Relaxed structures: SnGe4Si

In SnGe4Si, one Si atom in 4 was replaced by Al, Ga or Sb. All runs used one cell of 24 atoms, in which the atoms and the lattice relaxed.

Al substituting for Si in SnGe4Si (P3m1), 1 in 4, relaxed in PBE (GPAW):
{"group": "P3m1", "cell": {"a": 8.29, "c": 10.235}, "sites": [["Al", "1a", 0, 0, 0.6577], ["Ge", "1a", 0, 0, 0.8997], ["Ge", "1b", "1/3", "2/3", 0.3446], ["Ge", "1b", "1/3", "2/3", 0.5886], ["Ge", "1c", "2/3", "1/3", 0.2567], ["Ge", "3d", 0.0021, 0.5011, 0.8951], ["Ge", "3d", 0.1671, 0.3341, 0.2656], ["Ge", "3d", 0.3358, 0.1679, 0.5869], ["Ge", "3d", 0.3374, 0.1687, 0.3424], ["Si", "3d", 0.5018, 0.0035, 0.6577], ["Sn", "1c", "2/3", "1/3", 0.9966], ["Sn", "3d", 0.1664, 0.3327, 0.0043]]}

Ga substituting for Si in SnGe4Si (P3m1), 1 in 4, relaxed in PBE (GPAW):
{"group": "P3m1", "cell": {"a": 8.286, "c": 10.234}, "sites": [["Ga", "1a", 0, 0, 0.6569], ["Ge", "1a", 0, 0, 0.8982], ["Ge", "1b", "1/3", "2/3", 0.3445], ["Ge", "1b", "1/3", "2/3", 0.5886], ["Ge", "1c", "2/3", "1/3", 0.2571], ["Ge", "3d", 0.0021, 0.501, 0.8955], ["Ge", "3d", 0.167, 0.334, 0.2654], ["Ge", "3d", 0.3353, 0.1676, 0.587], ["Ge", "3d", 0.3371, 0.1685, 0.3424], ["Si", "3d", 0.5015, 0.0029, 0.6583], ["Sn", "1c", "2/3", "1/3", 0.9968], ["Sn", "3d", 0.1662, 0.3323, 0.004]]}

Sb substituting for Si in SnGe4Si (P3m1), 1 in 4, relaxed in PBE (GPAW):
{"group": "P3m1", "cell": {"a": 8.419, "c": 10.213}, "sites": [["Ge", "1a", 0, 0, 0.9213], ["Ge", "1b", "1/3", "2/3", 0.343], ["Ge", "1b", "1/3", "2/3", 0.5882], ["Ge", "1c", "2/3", "1/3", 0.258], ["Ge", "3d", 0.1679, 0.3359, 0.2651], ["Ge", "3d", 0.3358, 0.1679, 0.3357], ["Ge", "3d", 0.3592, 0.1796, 0.5813], ["Ge", "3d", 0.5005, 0.001, 0.8994], ["Sb", "1a", 0, 0, 0.66], ["Si", "3d", 0.002, 0.501, 0.6617], ["Sn", "1c", "2/3", "1/3", 0.996], ["Sn", "3d", 0.1701, 0.3403, 0.0013]]}
